Relaxed structures: V2Al

The crystal structure of V2Al was changed from I4/mmm to Cmcm, I4/mcm or Fmmm. The composition was held, and the atoms and the lattice relaxed within each structure's symmetry.

V2Al (I4/mmm), relaxed in PBEsol (our DFT code):
{"group": "I4/mmm", "cell": {"a": 3.091, "c": 8.677}, "sites": [["Al", "2a", 0, 0, 0], ["V", "4e", 0, 0, 0.3159]]}

V2Al (I4/mmm), relaxed in SOGGA (VASP):
{"group": "I4/mmm", "cell": {"a": 3.088, "c": 8.661}, "sites": [["Al", "2a", 0, 0, 0], ["V", "4e", 0, 0, 0.3165]]}

V2Al (I4/mmm), relaxed in HSEsol (our DFT code):
{"group": "I4/mmm", "cell": {"a": 3.072, "c": 8.647}, "sites": [["Al", "2a", 0, 0, 0], ["V", "4e", 0, 0, 0.3141]]}

V2Al (I4/mmm), relaxed in HSE06 (our DFT code):
{"group": "I4/mmm", "cell": {"a": 3.096, "c": 8.695}, "sites": [["Al", "2a", 0, 0, 0], ["V", "4e", 0, 0, 0.3144]]}

V2Al (Cmcm), relaxed in PBEsol (our DFT code):
{"group": "Cmcm", "cell": {"a": 4.236, "b": 9.3, "c": 4.145}, "sites": [["Al", "4c", 0, 0.4118, 0.75], ["V", "4c", 0, 0.092, 0.75], ["V", "4c", 0, 0.2455, 0.25]]}

V2Al (Cmcm), relaxed in HSEsol (our DFT code):
{"group": "Cmcm", "cell": {"a": 4.208, "b": 9.305, "c": 4.103}, "sites": [["Al", "4c", 0, 0.4106, 0.75], ["V", "4c", 0, 0.0916, 0.75], ["V", "4c", 0, 0.2459, 0.25]]}

V2Al (Cmcm), relaxed in HSE06 (our DFT code):
{"group": "Cmcm", "cell": {"a": 4.234, "b": 9.386, "c": 4.132}, "sites": [["Al", "4c", 0, 0.4106, 0.75], ["V", "4c", 0, 0.0917, 0.75], ["V", "4c", 0, 0.246, 0.25]]}

V2Al (Cmcm), relaxed in AM05 (SIESTA):
{"group": "Cmcm", "cell": {"a": 4.245, "b": 9.311, "c": 4.158}, "sites": [["Al", "4c", 0, 0.4126, 0.75], ["V", "4c", 0, 0.0918, 0.75], ["V", "4c", 0, 0.2457, 0.25]]}

V2Al (I4/mcm), spin-polarized, unstable to distortion according to a learned potential, relaxed in SOGGA (VASP):
{"group": "I4/mcm", "cell": {"a": 5.845, "c": 4.935}, "sites": [["Al", "4a", 0, 0, 0.25], ["V", "8h", 0.1421, 0.3579, 0.5]]}

V2Al (I4/mcm), spin-polarized, unstable to distortion according to a learned potential, relaxed in r2SCAN (our DFT code) (doubtful):
{"group": "I4/mcm", "cell": {"a": 5.897, "c": 4.954}, "sites": [["Al", "4a", 0, 0, 0.25], ["V", "8h", 0.1412, 0.3588, 0.5]]}

V2Al (I4/mcm), spin-polarized, unstable to distortion according to a learned potential, relaxed in HSEsol (our DFT code) (doubtful):
{"group": "I4/mcm", "cell": {"a": 5.82, "c": 4.895}, "sites": [["Al", "4a", 0, 0, 0.25], ["V", "8h", 0.1376, 0.3624, 0.5]]}

V2Al (I4/mcm), spin-polarized, unstable to distortion according to a learned potential, relaxed in HSE06 (our DFT code) (doubtful):
{"group": "I4/mcm", "cell": {"a": 5.87, "c": 4.92}, "sites": [["Al", "4a", 0, 0, 0.25], ["V", "8h", 0.1379, 0.3621, 0.5]]}

V2Al (I4/mcm), spin-polarized, unstable to distortion according to a learned potential, relaxed in AM05 (SIESTA) (doubtful):
{"group": "I4/mcm", "cell": {"a": 5.869, "c": 4.94}, "sites": [["Al", "4a", 0, 0, 0.25], ["V", "8h", 0.1432, 0.3568, 0.5]]}

V2Al (Fmmm), relaxed in PBEsol (our DFT code):
{"group": "Fmmm", "cell": {"a": 3.122, "b": 4.172, "c": 12.548}, "sites": [["Al", "4a", 0, 0, 0], ["V", "8i", 0, 0, 0.329]]}

V2Al (Fmmm), relaxed in HSEsol (our DFT code):
{"group": "Fmmm", "cell": {"a": 3.157, "b": 4.058, "c": 12.525}, "sites": [["Al", "4a", 0, 0, 0], ["V", "8i", 0, 0, 0.3302]]}

V2Al (Fmmm), relaxed in HSE06 (our DFT code):
{"group": "Fmmm", "cell": {"a": 3.187, "b": 4.08, "c": 12.606}, "sites": [["Al", "4a", 0, 0, 0], ["V", "8i", 0, 0, 0.3305]]}

V2Al (Fmmm), relaxed in AM05 (SIESTA):
{"group": "Fmmm", "cell": {"a": 3.123, "b": 4.186, "c": 12.585}, "sites": [["Al", "4a", 0, 0, 0], ["V", "8i", 0, 0, 0.329]]}
